Computed properties of AgNbS3 (Cmcm)

This crystal was built from AgNbSe3 (Cmcm) by replacing Se by S.

Method
Structure relaxed by r2SCAN in the program VASP. Relaxed separately: PBEsol (GPAW) and the machine-learned potential PET-OMAD-S.

Computing times, on virtual CPUs of a shared Intel Xeon server
Method | k-points | One run
r2SCAN (VASP) | 10×10×4 | not given
r2SCAN (GPAW) | 10×10×4 | 7.5 min on 8 CPUs
PBEsol (GPAW) | 10×10×4 | 2.2 min on 8 CPUs
HSE06 (VASP) | 10×10×4 | not given
PET-OMAD-S | n/a | under 1 s on 1 CPU
One run is the wall time to compute the 10-atom cell from scratch, at fixed geometry with those k-points, plus any analysis of its bands, orbitals and charges, which differs between methods. HSE06 (VASP) takes its exact exchange from every second k-point along each axis.

The formation energy's elemental references include the S8 molecule. The density of states is a broadened average over interpolated bands, and can be 20% or more from the value at the Fermi level itself.

Structure
{"space_group": "Cmcm (No. 63)", "abc_angstrom": [3.39, 14.112, 7.789], "angles": [90, 90, 90], "sites": [["S", "4c", 0, 0.1022, 0.25], ["S", "8f", 0, 0.3269, 0.0704], ["Nb", "4c", 0, 0.737, 0.25], ["Ag", "4a", 0, 0, 0]]}

Stability
At 0 K, PET-OMAD-S finds no imaginary vibration in a supercell of 40 atoms.

Properties
Property | r2SCAN | PBEsol | PET-OMAD-S
Formation energy (eV/atom) | −0.805 | −0.755 | −0.736
Volume per atom (Å³) | 18.63 | 17.85 | 17.86
Bulk modulus (GPa) | n/a | n/a | 92
Density of states within 0.4 eV of E_F (states/eV per atom) | 0.07 | 0.11 | n/a

It has no band gap in r2SCAN, and the states at the Fermi level are mainly Nb d and S p.